Li3Mn4NiO8 (C2/m)

The starting structure is Materials Project mp-756351.

VASP relaxed the atoms and the lattice in PBE+U, with PBE PAW potentials (Li_sv, O, Mn_pv, Ni_pv), a 520 eV cutoff, Gaussian smearing of 0.05 eV, U = 3.9 eV on Mn d, U = 6.2 eV on Ni d and 5×5×5 k-points along the computed cell's own vectors. r2SCAN was run once at that geometry, with no U, from the same starting spins. The spins are collinear and spin–orbit coupling is left out, so no moment has an orbital part. An atom's moment is the part within a sphere round it, so the atoms' moments needn't add up to the cell's. In a test, such moments on V to Ni lay typically 0.2 to 0.4 μB from measured ordered moments. In a test, a search of spin orders like the one below ended with antiparallel spins for three in four known antiferromagnets, and with parallel ones for seven in eight ferromagnets.

Computing times, on virtual CPUs of a shared Intel Xeon server
Method | k-points | Work | Runs | Total CPU time
PBE+U (VASP) | 5×5×5 | 1 cell of 16 atoms, relaxed | 24 | 9.5 h
r2SCAN (VASP) | 5×5×5 | 1 cell of 16 atoms, fixed geometry | 1 | 61 min
A total includes any relaxation, mostly from another method's geometry, and further runs for band edges, spin states, other properties or references, whose cells and meshes can differ.

In a metal, r2SCAN tends to overstate moments. The PBE+U formation energy is against the pure elements, each relaxed by the same method but with no U on Mn or Ni. It includes the fitted corrections of Wang et al. (2021) that the Materials Project uses: −0.687 eV for each O, −1.668 eV for each Mn and −2.541 eV for each Ni. In a test on known compounds, such values lay typically 0.05 eV per atom from measured enthalpies, and over 0.18 in one case of ten. It doesn't show whether the crystal is stable against other compounds.

Property | Method and value
Net spin moment of the 16-atom cell | PBE+U gives 3.00 μB, r2SCAN gives 3.00 μB
Formation energy | PBE+U gives −2.020 eV/atom
Volume | PBE+U gives 9.65 Å³ per atom

In PBE+U the state given has antiparallel spins that don't cancel, and no gap or one of under 0.1 eV. Its spins started with sizes of 5 μB on Mn and 3 μB on Ni. The crystal was first relaxed from a start with parallel spins, and two other patterns of signs were then tried at that geometry. The lower lay 20 meV per atom of Mn or Ni below the first state, so it was relaxed in its turn and is the one given. The first had parallel spins, with a net moment of 19.00 μB for this cell. An order that wasn't tried may lie lower. The relaxation kept the symmetry of the atoms and their starting spins. Any distortions of under 0.02 Å were then averaged out.

The crystal is monoclinic (C2/m). Its 16-atom cell in JSON:
{"lattice_angstrom": [[5.1417, -3.053, -0.0434], [5.1417, 3.053, -0.0434], [-3.5917, 0.0, 4.95]], "species": ["Li", "Li", "Li", "O", "O", "O", "O", "O", "O", "O", "O", "Mn", "Mn", "Mn", "Mn", "Ni"], "fractional": [[0.0, 0.5, 0.5], [0.0, 0.0, 0.5], [0.5, 0.0, 0.5], [0.2493, 0.2493, 0.7923], [0.2661, 0.7561, 0.7654], [0.7561, 0.2661, 0.7654], [0.7556, 0.7556, 0.7345], [0.2444, 0.2444, 0.2655], [0.2439, 0.7339, 0.2346], [0.7339, 0.2439, 0.2346], [0.7507, 0.7507, 0.2077], [0.5, 0.5, 0.5], [0.0, 0.0, 0.0], [0.0, 0.5, 0.0], [0.5, 0.0, 0.0], [0.5, 0.5, 0.0]]}

Spin moments in μB, in the same order of atoms:
PBE+U: 0.00 0.00 0.00 0.08 0.06 0.06 −0.12 −0.12 0.06 0.06 0.08 4.40 4.26 −3.85 −3.85 1.76
r2SCAN: 0.00 0.00 0.00 0.06 0.09 0.09 −0.10 −0.10 0.09 0.09 0.06 4.26 4.13 −3.71 −3.71 1.64